Crystal record: MgPt2Al (P21)

The starting structure is that of MgPt (P2_13), with half of the Mg replaced by Al in one ordered arrangement.

Method
Structure relaxed by r2SCAN in the program VASP. Relaxed separately: PBEsol (VASP) and the machine-learned potential PET-OMat-S.

Computing times, on virtual CPUs of a shared AMD EPYC server
Method | k-points | One run
r2SCAN (VASP) | 7×7×7 | not given
r2SCAN (GPAW) | 7×7×7 | 5 min on 8 CPUs
PBEsol (VASP) | 7×7×7 | not given
r2SCAN+rVV10 (VASP) | 7×7×7 | not given
PET-OMat-S | n/a | under 1 s on 1 CPU
One run is the wall time to compute the 8-atom cell from scratch, at fixed geometry with those k-points, plus any analysis of its bands, orbitals and charges, which differs between methods.

The density of states is a broadened average over interpolated bands, and can be 20% or more from the value at the Fermi level itself.

Structure
data_MgPt2Al
_symmetry_space_group_name_H-M 'P21'
_symmetry_Int_Tables_number 4
_cell_length_a 4.929
_cell_length_b 4.956
_cell_length_c 4.99
_cell_angle_alpha 90
_cell_angle_beta 92.45
_cell_angle_gamma 90
loop_
_atom_site_label
_atom_site_fract_x
_atom_site_fract_y
_atom_site_fract_z
Mg1 0.5893 0.3493 0.1508
Al1 0.0931 0.6574 0.3387
Pt1 0.3928 0.3499 0.6366
Pt2 0.0892 0.1433 0.1568

Properties
Property | r2SCAN | PBEsol | PET-OMat-S
Formation energy (eV/atom) | −0.947 | −0.865 | −0.894
Volume per atom (Å³) | 15.22 | 15.13 | 15.54
Bulk modulus (GPa) | n/a | n/a | 144
Density of states at E_F (states/eV per atom) | 0.39 | 0.41 | n/a
Highest phonon at Γ (cm⁻¹) | n/a | 351 | 341

It has no band gap in r2SCAN. The force field EAM has no result, as its cell changes shape by over a third as it relaxes.

Stability
At 0 K, PBEsol finds no imaginary vibration at the zone centre.